Cubic WPtCuZn from first principles

This crystal was modelled from TaPtCuZn (F-43m) by replacing Ta by W.

r2SCAN: meta-GGA DFT (our DFT code), gave the structure
HSE06: hybrid DFT (our DFT code), relaxed for itself

Computing times, on virtual CPUs of a shared AMD EPYC server
Method | k-points | One run
r2SCAN (our DFT code) | 10×10×10 | 24 s on 1 CPU
rSCAN (VASP) | 10×10×10 | not given
HSE06 (our DFT code) | 8×8×8 | 31 s on 4 CPUs
One run is the wall time to compute the 4-atom cell from scratch, at fixed geometry with those k-points, plus any analysis of its bands, orbitals and charges, which differs between methods.

A machine-learned potential finds that this structure, once disturbed, distorts and gains at least 15 meV per atom. The plasma energy is the unscreened one, from the bands' slopes on the Fermi surface, which was sampled on a fine grid of its own, and not on the k-mesh. It is not the plasmon's energy, which is shifted by transitions between bands. Among metals that have been measured, Drude fits to optical data mostly come within 10% of such values for simple and noble metals. They are up to about 40% lower for transition metals and their compounds, and lower still for strongly correlated ones. Spin-orbit coupling can matter with Pt and W: in tests on metals with 5d elements, it lowered the plasma energy by 5% typically and 17% at most. The product ρλ of resistivity and mean free path follows from the Fermi surface alone, which was sampled on a fine grid of its own, and not on the k-mesh. It assumes one mean free path λ for all electrons, and gives neither ρ nor λ by itself. The smaller it is, the less resistivity a thin film's or wire's surfaces add. As a guide to real films it is rough: among metals that have been measured, fits to resistivity against thickness match it for some, and are larger for most, at times tenfold. Spin-orbit coupling can matter with Pt and W: in tests on W and Pt, it raised ρλ by 10 to 25%. HSE06 tends to make a metal's bands too wide and its moments too large, so a GGA is often nearer to measurement.

The crystal is cubic (F-43m). Its primitive cell in POSCAR format:
WPtCuZn
1.0
0 3.0534 3.0534
3.0534 0 3.0534
3.0534 3.0534 0
Cu Zn W Pt
1 1 1 1
Direct
0.25 0.25 0.25
0.5 0.5 0.5
0 0 0
0.75 0.75 0.75

At 0 K, r2SCAN finds no imaginary vibration at the zone centre, though PBEsol in our DFT code finds it unstable against strain. In r2SCAN it is unstable against its elements.

Formation energy (eV/atom): r2SCAN gives 0.119, HSE06 gives 0.127
Volume per atom (Å³): r2SCAN gives 14.23, HSE06 gives 14.30
Drude plasma energy (mean over directions), in eV: r2SCAN gives 4.49
Resistivity times mean free path, ρλ (mean over directions), in 10⁻¹⁶ Ω m²: r2SCAN gives 9.9

It has no band gap in r2SCAN, and the states at the Fermi level are mainly W d. It has none in HSE06 either. GAM in the program VASP disagrees on the formation energy, giving 0.261 eV/atom.